Relaxed structures: GaAl4N2As3

In GaAl4N2As3, every As atom was replaced by P or Sb. Each began in the structure of GaAl4N2As3, and the atoms and the lattice relaxed within its symmetry.

GaAl4N2As3 (R3m), relaxed in PBEsol (VASP):
{"group": "R3m", "cell": {"a": 3.658, "c": 45.654}, "sites": [["Al", "3a", 0, 0, 0.2009], ["Al", "3a", 0, 0, 0.4054], ["Al", "3a", 0, 0, 0.8153], ["Al", "3a", 0, 0, 0.9959], ["As", "3a", 0, 0, 0.0492], ["As", "3a", 0, 0, 0.4584], ["As", "3a", 0, 0, 0.64], ["Ga", "3a", 0, 0, 0.5866], ["N", "3a", 0, 0, 0.2418], ["N", "3a", 0, 0, 0.8565]]}

GaAl4N2P3 (R3m), relaxed in PBEsol (VASP):
{"group": "R3m", "cell": {"a": 3.568, "c": 44.307}, "sites": [["Al", "3a", 0, 0, 0.0035], ["Al", "3a", 0, 0, 0.1871], ["Al", "3a", 0, 0, 0.5955], ["Al", "3a", 0, 0, 0.7995], ["Ga", "3a", 0, 0, 0.4111], ["N", "3a", 0, 0, 0.1444], ["N", "3a", 0, 0, 0.7572], ["P", "3a", 0, 0, 0.3585], ["P", "3a", 0, 0, 0.5427], ["P", "3a", 0, 0, 0.9506]]}

GaAl4N2Sb3 (R3m), unstable to distortion according to a learned potential, relaxed in PBEsol (VASP):
{"group": "R3m", "cell": {"a": 3.837, "c": 49.325}, "sites": [["Al", "3a", 0, 0, 0.005], ["Al", "3a", 0, 0, 0.1789], ["Al", "3a", 0, 0, 0.5924], ["Al", "3a", 0, 0, 0.7983], ["Ga", "3a", 0, 0, 0.4186], ["N", "3a", 0, 0, 0.1414], ["N", "3a", 0, 0, 0.7606], ["Sb", "3a", 0, 0, 0.3641], ["Sb", "3a", 0, 0, 0.5393], ["Sb", "3a", 0, 0, 0.9514]]}

GaAl4N2P3 (R3m), held on the lattice of GaAl4N2As3, relaxed in r2SCAN (VASP):
{"group": "R3m", "cell": {"a": 3.672, "c": 45.351}, "sites": [["Al", "3a", 0, 0, 0.2006], ["Al", "3a", 0, 0, 0.4043], ["Al", "3a", 0, 0, 0.8124], ["Al", "3a", 0, 0, 0.9966], ["Ga", "3a", 0, 0, 0.5893], ["N", "3a", 0, 0, 0.2424], ["N", "3a", 0, 0, 0.8547], ["P", "3a", 0, 0, 0.0499], ["P", "3a", 0, 0, 0.4575], ["P", "3a", 0, 0, 0.6424]]}

GaAl4N2P3 (R3m), held on the lattice of GaAl4N2As3, relaxed in PBEsol (VASP):
{"group": "R3m", "cell": {"a": 3.658, "c": 45.654}, "sites": [["Al", "3a", 0, 0, 0.2007], ["Al", "3a", 0, 0, 0.4045], ["Al", "3a", 0, 0, 0.8128], ["Al", "3a", 0, 0, 0.9965], ["Ga", "3a", 0, 0, 0.5891], ["N", "3a", 0, 0, 0.2424], ["N", "3a", 0, 0, 0.855], ["P", "3a", 0, 0, 0.0497], ["P", "3a", 0, 0, 0.4575], ["P", "3a", 0, 0, 0.642]]}
